Relaxed structures: Ge2SSe

In a sheet of Ge2SSe, every Ge atom was replaced by Sn or Pb. Each began in the structure of Ge2SSe, and the atoms and the in-plane lattice relaxed within its symmetry.

A sheet of Ge2SSe, relaxed in LDA (VASP):
4
Lattice="-3.8202 0 0 0 -4.001 0 0 0 15.7162" pbc="T T F"
S -1.91 -2.077 6.696
Ge 0 -0.427 6.684
Ge -1.91 -2.306 9.041
Se 0 -0.095 9.165

A sheet of Ge2SSe, relaxed in WC (SIESTA):
4
Lattice="-3.9092 0 0 0 -4.0847 0 0 0 15.7162" pbc="T T F"
S -1.955 -2.128 6.679
Ge 0 -0.433 6.65
Ge -1.955 -2.35 9.075
Se 0 -0.097 9.182

A sheet of Sn2SSe, relaxed in WC (SIESTA):
4
Lattice="-4.1844 0 0 0 -4.2209 0 0 0 15.6802" pbc="T T F"
Sn 0 -0.366 6.414
S -2.092 -2.281 6.647
Se 0 -0.178 9.131
Sn -2.092 -2.35 9.253

A sheet of Pb2SSe, relaxed in LDA (VASP):
4
Lattice="-4.2147 0 0 0 -4.2106 0 0 0 15.9557" pbc="T T F"
Pb 0 -0.255 6.59
S -2.107 -2.334 6.702
Pb -2.107 -2.342 9.36
Se 0 -0.231 9.352

A sheet of Pb2SSe, relaxed in WC (SIESTA) (doubtful):
4
Lattice="-4.2843 0 0 0 -4.2822 0 0 0 15.9557" pbc="T T F"
Pb 0 -0.242 6.56
S -2.142 -2.383 6.678
Pb -2.142 -2.383 9.39
Se 0 -0.241 9.377
